Relaxed structures: RhNiAl2

One point defect at a time was put into RhNiAl2: Rh-on-Al antisite (site 1 of 2); Al-on-Ni antisite (next to 8 Al, 1 Ni and 5 Rh). The perfect cell has 24 atoms. Its lattice was held, and the atoms relaxed.

RhNiAl2 (P4/mmm), relaxed in r2SCAN+rVV10:
{"group": "P4/mmm", "cell": {"a": 4.045, "c": 9.194}, "sites": [["Al", "2e", 0, 0.5, 0.5], ["Al", "4i", 0, 0.5, 0.1665], ["Ni", "1a", 0, 0, 0], ["Ni", "2h", 0.5, 0.5, 0.3299], ["Rh", "1c", 0.5, 0.5, 0], ["Rh", "2g", 0, 0, 0.3347]]}

A neutral Rh-on-Al antisite (site 1 of 2) in RhNiAl2 (P4/mmm), 24-atom cell, relaxed in r2SCAN:
{"group": "Fmmm", "cell": {"a": 8.106, "b": 8.106, "c": 18.432}, "sites": [["Al", "4a", 0, 0, 0], ["Al", "8e", 0.25, 0.25, 0], ["Al", "8i", 0, 0, 0.1686], ["Al", "8i", 0, 0, 0.3349], ["Al", "16j", 0.25, 0.25, 0.1676], ["Ni", "8c", 0, 0.25, 0.25], ["Ni", "16n", 0.2491, 0, 0.0876], ["Rh", "4b", 0, 0, 0.5], ["Rh", "8d", 0.25, 0, 0.25], ["Rh", "16m", 0, 0.2438, 0.087]]}

A neutral Rh-on-Al antisite (site 1 of 2) in RhNiAl2 (P4/mmm), 24-atom cell, relaxed in PBEsol:
{"group": "Fmmm", "cell": {"a": 8.095, "b": 8.095, "c": 18.414}, "sites": [["Al", "4a", 0, 0, 0], ["Al", "8e", 0.25, 0.25, 0], ["Al", "8i", 0, 0, 0.1687], ["Al", "8i", 0, 0, 0.335], ["Al", "16j", 0.25, 0.25, 0.1676], ["Ni", "8c", 0, 0.25, 0.25], ["Ni", "16n", 0.2493, 0, 0.0877], ["Rh", "4b", 0, 0, 0.5], ["Rh", "8d", 0.25, 0, 0.25], ["Rh", "16m", 0, 0.244, 0.0867]]}

A neutral Rh-on-Al antisite (site 1 of 2) in RhNiAl2 (P4/mmm), 24-atom cell, relaxed in r2SCAN+rVV10:
{"group": "Fmmm", "cell": {"a": 8.089, "b": 8.089, "c": 18.388}, "sites": [["Al", "4a", 0, 0, 0], ["Al", "8e", 0.25, 0.25, 0], ["Al", "8i", 0, 0, 0.1686], ["Al", "8i", 0, 0, 0.3349], ["Al", "16j", 0.25, 0.25, 0.1676], ["Ni", "8c", 0, 0.25, 0.25], ["Ni", "16n", 0.2491, 0, 0.0876], ["Rh", "4b", 0, 0, 0.5], ["Rh", "8d", 0.25, 0, 0.25], ["Rh", "16m", 0, 0.2439, 0.087]]}

A neutral Al-on-Ni antisite (next to 8 Al, 1 Ni and 5 Rh) in RhNiAl2 (P4/mmm), 24-atom cell, relaxed in r2SCAN:
{"group": "I4mm", "cell": {"a": 5.732, "c": 18.432}, "sites": [["Al", "2a", 0, 0, 0.8333], ["Al", "8c", 0.2394, 0.2394, 0.2462], ["Al", "8c", 0.2418, 0.2418, 0.4205], ["Al", "8c", 0.2491, 0.2491, 0.0832], ["Ni", "2a", 0, 0, 0.1598], ["Ni", "2a", 0, 0, 0.3362], ["Ni", "2a", 0, 0, 0.6683], ["Ni", "4b", 0, 0.5, 0.0022], ["Rh", "2a", 0, 0, 0.5047], ["Rh", "2a", 0, 0, 0.9973], ["Rh", "4b", 0, 0.5, 0.1658], ["Rh", "4b", 0, 0.5, 0.3323]]}

A neutral Al-on-Ni antisite (next to 8 Al, 1 Ni and 5 Rh) in RhNiAl2 (P4/mmm), 24-atom cell, relaxed in PBEsol:
{"group": "I4mm", "cell": {"a": 5.724, "c": 18.414}, "sites": [["Al", "2a", 0, 0, 0.8335], ["Al", "8c", 0.2394, 0.2394, 0.2462], ["Al", "8c", 0.2414, 0.2414, 0.4206], ["Al", "8c", 0.2489, 0.2489, 0.0832], ["Ni", "2a", 0, 0, 0.1598], ["Ni", "2a", 0, 0, 0.3361], ["Ni", "2a", 0, 0, 0.668], ["Ni", "4b", 0, 0.5, 0.0023], ["Rh", "2a", 0, 0, 0.5049], ["Rh", "2a", 0, 0, 0.997], ["Rh", "4b", 0, 0.5, 0.1659], ["Rh", "4b", 0, 0.5, 0.3322]]}

A neutral Al-on-Ni antisite (next to 8 Al, 1 Ni and 5 Rh) in RhNiAl2 (P4/mmm), 24-atom cell, relaxed in r2SCAN+rVV10:
{"group": "I4mm", "cell": {"a": 5.72, "c": 18.388}, "sites": [["Al", "2a", 0, 0, 0.8332], ["Al", "8c", 0.2394, 0.2394, 0.2463], ["Al", "8c", 0.2419, 0.2419, 0.4205], ["Al", "8c", 0.2491, 0.2491, 0.0832], ["Ni", "2a", 0, 0, 0.1598], ["Ni", "2a", 0, 0, 0.3362], ["Ni", "2a", 0, 0, 0.6682], ["Ni", "4b", 0, 0.5, 0.0022], ["Rh", "2a", 0, 0, 0.5047], ["Rh", "2a", 0, 0, 0.9974], ["Rh", "4b", 0, 0.5, 0.1658], ["Rh", "4b", 0, 0.5, 0.3323]]}
